Computed properties of KTa3O8 (Pmmn)

KTa3O8 was derived from NaTa3O8 (Pmmn; itself made from NaNb3O8 by substitution) by replacing Na by K.

The geometry is from PBEsol (VASP, 520 eV cutoff) under symmetry constraints. Single-point runs followed with the hybrid HSEsol (VASP). Values from the machine-learned potential SevenNet-l3i5 follow a separate relaxation.

Computing times, on virtual CPUs of a shared server
Method | k-points | One run
PBEsol (VASP) | 5×2×2 | 4.7 min on 2 CPUs
HSEsol (VASP) | 3×1×1 | 3.1 min on 4 CPUs
SevenNet-l3i5 | n/a | 1.1 s on 1 CPU
One run is the wall time to compute the 24-atom cell from scratch, at fixed geometry with those k-points, plus any analysis of its bands, orbitals and charges, which differs between methods.

The HSEsol k-mesh misses a band edge, which was reached by a step of 0.13 eV along the PBEsol bands.

The crystal is orthorhombic (Pmmn). Its primitive cell in POSCAR format:
KTa3O8
1.0
0 3.8176 0
8.9502 0 0
0 0 -10.9153
O K Ta
16 2 6
Direct
0.5 0.6868 0.1443
0 0.1568 0.5903
0.5 0.3436 0.6778
0 0.8432 0.5903
0 0.5 0.5658
0 0.5 0.8129
0.5 0.6568 0.4097
0.5 0.3132 0.1443
0.5 0.3432 0.4097
0.5 0 0.1871
0.5 0 0.4342
0 0.1868 0.8557
0.5 0.6564 0.6778
0 0.8436 0.3222
0 0.8132 0.8557
0 0.1564 0.3222
0.5 0 0.9428
0 0.5 0.0572
0 0 0.4818
0.5 0.5 0.5182
0.5 0.8085 0.2721
0 0.3085 0.7279
0 0.6915 0.7279
0.5 0.1915 0.2721

Method | Band gap (eV) | Formation energy (eV/atom) | Volume per atom (Å³) | Harmonic-mean electron mass (m_e)
PBEsol | 3.13 | −2.824 | 15.54 | 1.043
HSEsol | 4.61 | n/a | n/a | n/a
SevenNet-l3i5 | n/a | −2.774 | 16.10 | n/a

In PBEsol the gap is indirect; the valence edge is mainly O p; the conduction edge is mainly Ta d.

At 0 K, SevenNet-l3i5 finds it unstable against strain.